Orthorhombic CuCoSb4 from first principles

This crystal was built from FeCoSb4 (Fdd2; itself made from FeSb2 by substitution) by replacing Fe by Cu.

Structure relaxed by PBE in the program VASP. Relaxed separately: the machine-learned potential PET-OMat-S.

Computing times, on virtual CPUs of a shared server
Method | k-points | One run
PBE (VASP) | 7×7×7 | 3 min on 8 CPUs
PET-OMat-S | n/a | under 1 s on 1 CPU
One run is the wall time to compute the 12-atom cell from scratch, at fixed geometry with those k-points, plus any analysis of its bands, orbitals and charges, which differs between methods.

The cell's proportions changed by 34% as it relaxed. The density of states is a broadened average over interpolated bands, and can be 20% or more from the value at the Fermi level itself. The properties listed below are for a state with no moment on Co.

The crystal is orthorhombic (Fdd2). Its primitive cell in extended XYZ format, in Å:
12
Lattice="0 6.447 3.9545 5.2114 0 3.9545 5.2114 6.447 0" pbc="T T T"
Cu 5.211 6.447 5.933
Cu 2.606 3.223 0.002
Co 2.606 3.223 3.947
Co 5.211 6.447 1.97
Sb 8.967 7.413 4.062
Sb 1.455 5.481 4.062
Sb 9.292 10.545 5.827
Sb 6.342 8.796 5.827
Sb 3.736 7.321 3.85
Sb 6.687 5.573 3.85
Sb 4.061 4.19 2.084
Sb 1.15 2.257 2.084

Property | Method and value
Formation energy (eV/atom) | PBE gives −0.046, PET-OMat-S gives −0.036
Volume per atom (Å³) | PBE gives 22.14, PET-OMat-S gives 22.10
Bulk modulus (GPa) | PET-OMat-S gives 80
Density of states within 0.4 eV of E_F (states/eV per atom) | PBE gives 0.50

It has no band gap in PBE, and the states at the Fermi level are mainly Co d and Sb p.

At 0 K, PET-OMat-S finds no imaginary vibration in a supercell of 24 atoms.